Relaxed structures: Mg6ZnAl

In Mg6ZnAl, every Al atom was replaced by Si or Ga. Each began in the structure of Mg6ZnAl, and the atoms and the lattice relaxed within its symmetry.

Mg6ZnAl (Pm-3), relaxed in PBEsol (our DFT code):
{"group": "Pm-3", "cell": {"a": 5.457}, "sites": [["Al", "1b", 0.5, 0.5, 0.5], ["Mg", "6f", 0, 0.5, 0.249], ["Zn", "1a", 0, 0, 0]]}

Mg6ZnAl (Pm-3), relaxed in LDA (GPAW):
{"group": "Pm-3", "cell": {"a": 5.378}, "sites": [["Al", "1b", 0.5, 0.5, 0.5], ["Mg", "6f", 0, 0.5, 0.2487], ["Zn", "1a", 0, 0, 0]]}

Mg6ZnAl (Pm-3), relaxed in MS-PBEl (VASP):
{"group": "Pm-3", "cell": {"a": 5.518}, "sites": [["Al", "1b", 0.5, 0.5, 0.5], ["Mg", "6f", 0, 0.5, 0.2493], ["Zn", "1a", 0, 0, 0]]}

Mg6ZnAl (Pm-3), relaxed in r2SCAN+D3(BJ) (GPAW):
{"group": "Pm-3", "cell": {"a": 5.419}, "sites": [["Al", "1b", 0.5, 0.5, 0.5], ["Mg", "6f", 0, 0.5, 0.249], ["Zn", "1a", 0, 0, 0]]}

Mg6ZnAl (Pm-3), relaxed in N12-SX (VASP):
{"group": "Pm-3", "cell": {"a": 5.466}, "sites": [["Al", "1b", 0.5, 0.5, 0.5], ["Mg", "6f", 0, 0.5, 0.2492], ["Zn", "1a", 0, 0, 0]]}

Mg6ZnAl (Pm-3), relaxed in HSE06 (our DFT code):
{"group": "Pm-3", "cell": {"a": 5.502}, "sites": [["Al", "1b", 0.5, 0.5, 0.5], ["Mg", "6f", 0, 0.5, 0.2493], ["Zn", "1a", 0, 0, 0]]}

Mg6ZnSi (Pm-3), relaxed in PBEsol (our DFT code):
{"group": "Pm-3", "cell": {"a": 5.391}, "sites": [["Mg", "6f", 0, 0.5, 0.2497], ["Si", "1b", 0.5, 0.5, 0.5], ["Zn", "1a", 0, 0, 0]]}

Mg6ZnSi (Pm-3), relaxed in LDA (GPAW):
{"group": "Pm-3", "cell": {"a": 5.313}, "sites": [["Mg", "6f", 0, 0.5, 0.2496], ["Si", "1b", 0.5, 0.5, 0.5], ["Zn", "1a", 0, 0, 0]]}

Mg6ZnSi (Pm-3), relaxed in MS-PBEl (VASP):
{"group": "Pm-3", "cell": {"a": 5.456}, "sites": [["Mg", "6f", 0, 0.5, 0.2498], ["Si", "1b", 0.5, 0.5, 0.5], ["Zn", "1a", 0, 0, 0]]}

Mg6ZnSi (Pm-3), relaxed in HSE06 (our DFT code):
{"group": "Pm-3", "cell": {"a": 5.429}, "sites": [["Mg", "6f", 0, 0.5, 0.2508], ["Si", "1b", 0.5, 0.5, 0.5], ["Zn", "1a", 0, 0, 0]]}

Mg6ZnGa (Pm-3), relaxed in PBEsol (our DFT code):
{"group": "Pm-3", "cell": {"a": 5.431}, "sites": [["Ga", "1b", 0.5, 0.5, 0.5], ["Mg", "6f", 0, 0.5, 0.2492], ["Zn", "1a", 0, 0, 0]]}

Mg6ZnGa (Pm-3), relaxed in LDA (GPAW):
{"group": "Pm-3", "cell": {"a": 5.35}, "sites": [["Ga", "1b", 0.5, 0.5, 0.5], ["Mg", "6f", 0, 0.5, 0.249], ["Zn", "1a", 0, 0, 0]]}

Mg6ZnGa (Pm-3), relaxed in MS-PBEl (VASP):
{"group": "Pm-3", "cell": {"a": 5.503}, "sites": [["Ga", "1b", 0.5, 0.5, 0.5], ["Mg", "6f", 0, 0.5, 0.2493], ["Zn", "1a", 0, 0, 0]]}

Mg6ZnGa (Pm-3), relaxed in r2SCAN+D3(BJ) (GPAW):
{"group": "Pm-3", "cell": {"a": 5.396}, "sites": [["Ga", "1b", 0.5, 0.5, 0.5], ["Mg", "6f", 0, 0.5, 0.2491], ["Zn", "1a", 0, 0, 0]]}

Mg6ZnGa (Pm-3), relaxed in N12-SX (VASP):
{"group": "Pm-3", "cell": {"a": 5.435}, "sites": [["Ga", "1b", 0.5, 0.5, 0.5], ["Mg", "6f", 0, 0.5, 0.2495], ["Zn", "1a", 0, 0, 0]]}

Mg6ZnGa (Pm-3), relaxed in HSE06 (our DFT code):
{"group": "Pm-3", "cell": {"a": 5.483}, "sites": [["Ga", "1b", 0.5, 0.5, 0.5], ["Mg", "6f", 0, 0.5, 0.2494], ["Zn", "1a", 0, 0, 0]]}
